Computed properties of Cd2ZnGe (F-43m)

This crystal was derived from Li2ZnGe (F-43m) by replacing Li by Cd.

Method
Structure relaxed by PBEsol in the program VASP. Relaxed separately: the machine-learned potential PET-OMat-S and r2SCAN (GPAW).

Computing times, on virtual CPUs of a shared Intel Xeon server
Method | k-points | One run
PBEsol (VASP) | 11×11×11 | not given
r2SCAN (GPAW) | 11×11×11 | 2 min on 4 CPUs
PET-OMat-S | n/a | under 1 s on 1 CPU
One run is the wall time to compute the 4-atom cell from scratch, at fixed geometry with those k-points, plus any analysis of its bands, orbitals and charges, which differs between methods.

A machine-learned potential finds that this structure, once disturbed, distorts and gains at least 53 meV per atom. The Fermi velocity is from interpolated bands, which at times puts it 10 to 20% too low. The density of states is a broadened average over interpolated bands, and can be 20% or more from the value at the Fermi level itself.

Structure
Cubic, F-43m (No. 216), with a = 6.772 Å
Cd 4d (1/4, 1/4, 3/4), 4a (0, 0, 0)
Zn 4c (1/4, 1/4, 1/4)
Ge 4b (0, 0, 1/2)

Stability
At 0 K, PBEsol finds it unstable against strain. In PBEsol it is unstable against its elements.

Properties
Property | PBEsol | PET-OMat-S | r2SCAN
Formation energy (eV/atom) | 0.207 | 0.172 | n/a
Volume per atom (Å³) | 19.41 | 20.59 | 19.78
Density of states at E_F (states/eV per atom) | 0.32 | n/a | 0.31
Highest phonon at Γ (cm⁻¹) | 111 | 99 | 105
Mean Fermi velocity (10⁵ m/s) | 9.7 | n/a | 10.5

It has no band gap in PBEsol. Local-orbital BLYP in the program SIESTA disagrees on the volume per atom, giving 22.18 Å³.